Relaxed structures: Ni2Se3

Biaxial strain was applied to Ni2Se3 in the (0001) plane. Positive strain is tensile. The atoms and the rest of the lattice relaxed, so that the only stress is the imposed one.

Ni2Se3 (R-3), relaxed in r2SCAN (VASP):
{"group": "R-3", "cell": {"a": 6.2, "c": 15.626}, "sites": [["Ni", "3a", 0, 0, 0], ["Ni", "3b", 0, 0, 0.5], ["Ni", "6c", 0, 0, 0.1709], ["Se", "18f", 0.0011, 0.3374, 0.7535]]}

Ni2Se3 (R-3), -0.5% biaxial strain in the (0001) plane, relaxed in r2SCAN (VASP):
{"group": "R-3", "cell": {"a": 6.169, "c": 15.724}, "sites": [["Ni", "3a", 0, 0, 0], ["Ni", "3b", 0, 0, 0.5], ["Ni", "6c", 0, 0, 0.1707], ["Se", "18f", 0.0008, 0.3371, 0.7535]]}

Ni2Se3 (R-3), -0.5% biaxial strain in the (0001) plane, relaxed in PBEsol (GPAW):
{"group": "R-3", "cell": {"a": 6.164, "c": 15.05}, "sites": [["Ni", "3a", 0, 0, 0], ["Ni", "3b", 0, 0, 0.5], ["Ni", "6c", 0, 0, 0.1703], ["Se", "18f", 0.0018, 0.6708, 0.418]]}

Ni2Se3 (R-3), -1% biaxial strain in the (0001) plane, relaxed in r2SCAN (VASP):
{"group": "R-3", "cell": {"a": 6.138, "c": 15.827}, "sites": [["Ni", "3a", 0, 0, 0], ["Ni", "3b", 0, 0, 0.5], ["Ni", "6c", 0, 0, 0.1706], ["Se", "18f", 0.0007, 0.337, 0.7535]]}

Ni2Se3 (R-3), -1% biaxial strain in the (0001) plane, relaxed in PBEsol (GPAW):
{"group": "R-3", "cell": {"a": 6.133, "c": 15.135}, "sites": [["Ni", "3a", 0, 0, 0], ["Ni", "3b", 0, 0, 0.5], ["Ni", "6c", 0, 0, 0.17], ["Se", "18f", 0.0021, 0.6642, 0.0846]]}

Ni2Se3 (R-3), -1.5% biaxial strain in the (0001) plane, other dimensions held, relaxed in r2SCAN (VASP):
{"group": "R-3", "cell": {"a": 6.107, "c": 15.631}, "sites": [["Ni", "3a", 0, 0, 0], ["Ni", "3b", 0, 0, 0.5], ["Ni", "6c", 0, 0, 0.1703], ["Se", "18f", 0.0012, 0.3319, 0.5809]]}

Ni2Se3 (R-3), -1.5% biaxial strain in the (0001) plane, other dimensions held, relaxed in PBEsol (GPAW):
{"group": "R-3", "cell": {"a": 6.102, "c": 14.965}, "sites": [["Ni", "3a", 0, 0, 0], ["Ni", "3b", 0, 0, 0.5], ["Ni", "6c", 0, 0, 0.1699], ["Se", "18f", 0.002, 0.3397, 0.0836]]}
